Relaxed structures: Mo3InSe3

The amount of Cl in Mo3InSe3 was varied, by putting it in place of one Se atom in cells of 28 and 14 atoms. In each cell the atoms and the lattice relaxed.

Mo3InSe3 (P63/m), relaxed in r2SCAN:
{"group": "P6_3/m", "cell": {"a": 9.055, "c": 4.494}, "sites": [["In", "2d", "1/3", "2/3", 0.75], ["Mo", "6h", 0.0321, 0.8503, 0.75], ["Se", "6h", 0.0667, 0.7028, 0.25]]}

Mo3InSe3 (P63/m), relaxed in r2SCAN+rVV10:
{"group": "P6_3/m", "cell": {"a": 8.893, "c": 4.487}, "sites": [["In", "2d", "1/3", "2/3", 0.75], ["Mo", "6h", 0.0336, 0.8482, 0.75], ["Se", "6h", 0.0699, 0.6993, 0.25]]}

Cl substituting for Se in Mo3InSe3 (P63/m), 8.33% Cl, relaxed in r2SCAN:
28
Lattice="9.0872 0.0435 0 -4.5059 7.8115 0 0 0 8.9746" pbc="T T T"
Mo 1.475 0.258 1.122
Mo 8.108 1.237 1.122
In 4.445 2.403 1.122
Se 1.057 2.846 1.122
Cl -2.63 5.517 1.122
Mo 4.013 6.452 1.122
Se 1.566 7.347 1.122
Se 2.992 0.489 3.349
Mo 0.527 1.43 3.364
Se 7.137 2.412 3.366
Se 3.511 5.007 3.353
Mo -3.563 6.644 3.384
Mo 3.064 7.63 3.365
In 0.204 5.219 3.499
Mo 1.497 0.239 5.609
Mo 8.118 1.241 5.609
In 4.64 2.671 5.609
Se 1.076 2.849 5.609
Se -2.569 5.461 5.609
Mo 4.034 6.438 5.609
Se 1.563 7.348 5.609
In 0.204 5.219 7.719
Mo -3.563 6.644 7.835
Se 2.992 0.489 7.869
Mo 0.527 1.43 7.854
Se 7.137 2.412 7.853
Se 3.511 5.007 7.866
Mo 3.064 7.63 7.854

Cl substituting for Se in Mo3InSe3 (P63/m), 8.33% Cl, relaxed in LDA:
28
Lattice="8.6221 0.0562 0 -4.2625 7.4154 0 0 0 8.8968" pbc="T T T"
Mo 1.484 0.28 1.112
Mo 7.634 1.221 1.112
In 4.253 2.37 1.112
Se 0.994 2.811 1.112
Cl -2.404 5.233 1.112
Mo 3.827 6.051 1.112
Se 1.417 6.904 1.112
Se 2.941 0.534 3.328
Mo 0.515 1.432 3.336
Se 6.687 2.343 3.329
Se 3.364 4.655 3.328
Mo 2.857 7.21 3.335
In 0.133 4.979 3.427
Mo -3.289 6.258 3.351
Mo 1.5 0.263 5.561
Mo 7.638 1.232 5.561
In 4.328 2.494 5.561
Se 1.013 2.811 5.561
Se -2.321 5.139 5.561
Mo 3.842 6.043 5.561
Se 1.414 6.929 5.561
In 0.133 4.979 7.694
Se 2.941 0.534 7.793
Mo 0.515 1.432 7.785
Se 6.687 2.343 7.792
Se 3.364 4.655 7.793
Mo -3.289 6.258 7.77
Mo 2.857 7.21 7.786

Cl substituting for Se in Mo3InSe3 (P63/m), 8.33% Cl, relaxed in r2SCAN+rVV10:
28
Lattice="8.9117 0.0493 0 -4.4131 7.6485 0 0 0 8.9611" pbc="T T T"
Mo 1.481 0.266 1.12
Mo 7.931 1.231 1.12
In 4.379 2.419 1.12
Se 1.039 2.848 1.12
Cl -2.517 5.376 1.12
Mo 3.944 6.286 1.12
Se 1.5 7.162 1.12
Se 2.99 0.511 3.346
Se 3.458 4.846 3.349
Mo 0.525 1.43 3.359
Se 6.958 2.396 3.356
Mo -3.455 6.484 3.377
Mo 2.989 7.458 3.359
In 0.151 5.124 3.468
Mo 1.501 0.248 5.601
Mo 7.938 1.238 5.601
In 4.495 2.586 5.601
Se 1.058 2.85 5.601
Se -2.459 5.318 5.601
Mo 3.965 6.276 5.601
Se 1.496 7.17 5.601
In 0.151 5.124 7.733
Mo 0.525 1.43 7.842
Se 6.958 2.396 7.845
Mo -3.455 6.484 7.824
Mo 2.989 7.458 7.842
Se 2.99 0.511 7.856
Se 3.458 4.846 7.853

Cl substituting for Se in Mo3InSe3 (P63/m), 16.7% Cl, relaxed in r2SCAN:
14
Lattice="0 0 4.4869 9.0973 0.0888 0 -4.4711 7.7675 0" pbc="T T T"
Mo 1.473 0.267 1.122
Mo 8.108 1.297 1.122
In 4.49 2.41 1.122
Se 1.063 2.856 1.122
Cl -2.585 5.47 1.122
Mo 4.062 6.467 1.122
Se 1.59 7.343 1.122
Se 2.997 0.479 3.365
Mo 0.506 1.439 3.365
Se 7.129 2.477 3.365
Se 3.568 5.001 3.365
In 0.419 5.221 3.365
Mo -3.536 6.619 3.365
Mo 3.1 7.647 3.365

Cl substituting for Se in Mo3InSe3 (P63/m), 16.7% Cl, relaxed in LDA:
14
Lattice="0 0 4.4479 8.631 0.1305 0 -4.2018 7.3007 0" pbc="T T T"
Mo 1.495 0.277 1.112
Mo 7.639 1.302 1.112
In 4.257 2.361 1.112
Se 1.009 2.802 1.112
Cl -2.338 5.108 1.112
Mo 3.906 6.012 1.112
Se 1.478 6.861 1.112
Se 2.951 0.522 3.336
Mo 0.507 1.428 3.336
Se 6.7 2.43 3.336
Se 3.432 4.615 3.336
In 0.281 4.985 3.336
Mo -3.228 6.148 3.336
Mo 2.916 7.167 3.336

Cl substituting for Se in Mo3InSe3 (P63/m), 16.7% Cl, relaxed in r2SCAN+rVV10:
14
Lattice="0 0 4.4794 8.9114 0.0941 0 -4.3734 7.586 0" pbc="T T T"
Mo 1.479 0.266 1.12
Mo 7.921 1.29 1.12
In 4.407 2.419 1.12
Se 1.051 2.848 1.12
Cl -2.466 5.301 1.12
Mo 3.988 6.279 1.12
Se 1.523 7.141 1.12
Se 2.993 0.495 3.36
Mo 0.507 1.432 3.36
Se 6.945 2.467 3.36
Se 3.498 4.825 3.36
In 0.318 5.111 3.36
Mo -3.422 6.431 3.36
Mo 3.02 7.454 3.36
